Computed properties of YBi2SbS6 (Cm)

The starting structure is that of BiSbTe3 (R3m), with Te replaced by S and half of the Sb replaced by Y in one ordered arrangement.

How was it computed?
PBE+D3(BJ): plane-wave DFT (GPAW), gave the structure
HSE06@PBE: hybrid DFT (GPAW), at the PBE+D3(BJ) geometry
PET-OMAD-S+D3(BJ): machine-learned potential, relaxed for itself

Computing times, on virtual CPUs of a shared server
Method | k-points | One run
PBE+D3(BJ) (GPAW) | 7×4×7 | 4 min on 6 CPUs
HSE06@PBE (GPAW) | 4×2×4 | 8.8 min on 4 CPUs
PET-OMAD-S+D3(BJ) | n/a | under 1 s on 1 CPU
One run is the wall time to compute the 10-atom cell from scratch, at fixed geometry with those k-points, plus any analysis of its bands, orbitals and charges, which differs between methods.

Spin-orbit coupling is left out of the properties listed below, though the crystal holds Bi. The formation energy's elemental references include the S8 molecule.

Where are the atoms?
The crystal is monoclinic (Cm). Its primitive cell in POSCAR format:
YBi2SbS6
1.0
0 3.9492 0
-0.7811 0 6.9097
9.1264 -1.9746 -0.0366
S Y Sb Bi
6 1 1 2
Direct
0.0073 0.0207 0.0146
0.3197 0.101 0.6394
0.1732 0.4011 0.3465
0.5031 0.4843 0.0062
0.8219 0.6137 0.6437
0.6726 0.8827 0.3453
0.5984 0.2027 0.1968
0.1023 0.6938 0.2047
0.9014 0.2988 0.8028
0.4 0.8013 0.7999

What does the calculation predict?
Property | Method and value
Band gap (eV) | PBE+D3(BJ) gives 0.98, HSE06@PBE gives 1.49
Formation energy (eV/atom) | PBE+D3(BJ) gives −0.881, PET-OMAD-S+D3(BJ) gives −0.897
Volume per atom (Å³) | PBE+D3(BJ) gives 24.89, PET-OMAD-S+D3(BJ) gives 23.59
Bulk modulus (GPa) | PET-OMAD-S+D3(BJ) gives 43

In PBE+D3(BJ) the gap is indirect; the valence edge is mainly S p; the conduction edge is mainly Sb p, Bi p and S s.

What is known of its stability?
At 0 K, PET-OMAD-S+D3(BJ) finds no imaginary vibration in a supercell of 80 atoms.